Tetragonal NiZnO2 from first principles

This crystal was derived from CoZnO2 (P-4m2; itself made from ZnO by substitution) by replacing Co by Ni.

How was it computed?
The geometry is from PBEsol (our DFT code, 420 eV cutoff) under symmetry constraints. Single-point runs followed with r2SCAN (our DFT code) and AM05 (VASP). Values from the machine-learned potential MACE-MPA-0 follow a separate relaxation.

Computing times, on virtual CPUs of a shared Intel Xeon (Granite Rapids) server
Method | k-points | One run
PBEsol (our DFT code) | 10×10×10 | 4.1 min on 2 CPUs
AM05 (VASP) | 10×10×10 | not given
r2SCAN (our DFT code) | 10×10×10 | 4.8 min on 2 CPUs
MACE-MPA-0 | n/a | under 1 s on 1 CPU
One run is the wall time to compute the 8-atom cell from scratch, at fixed geometry with those k-points, plus any analysis of its bands, orbitals and charges, which differs between methods.

The density of states is a broadened average over interpolated bands, and can be 20% or more from the value at the Fermi level itself. PBEsol often misses the gap of magnetic compounds like this one. Bulk NiZnO2 was computed with one antiparallel order, which can lower its symmetry. At its relaxed geometry under PBEsol, the parallel order ends about 140 meV per magnetic atom lower, so the moment, gap and stability given are not the ground state's.

Where are the atoms?
data_NiZnO2
_symmetry_space_group_name_H-M 'P-4m2'
_symmetry_Int_Tables_number 115
_cell_length_a 3.296
_cell_length_b 3.296
_cell_length_c 4.139
_cell_angle_alpha 90
_cell_angle_beta 90
_cell_angle_gamma 90
loop_
_atom_site_label
_atom_site_fract_x
_atom_site_fract_y
_atom_site_fract_z
O1 0.5 0 0.2351
Ni1 0 0 0
Zn1 0.5 0.5 0.5

What is known of its stability?
At 0 K, MACE-MPA-0 finds no imaginary vibration in a supercell of 64 atoms.

What does the calculation predict?
Formation energy (eV/atom): PBEsol gives −0.895
Volume per atom (Å³): PBEsol gives 11.24, MACE-MPA-0 gives 12.22
Bulk modulus (GPa): MACE-MPA-0 gives 134
Density of states within 0.4 eV of E_F (states/eV per atom): PBEsol gives 0.74, r2SCAN gives 0.62, AM05 gives 0.80

It has no band gap in PBEsol, and the states at the Fermi level are mainly Ni d.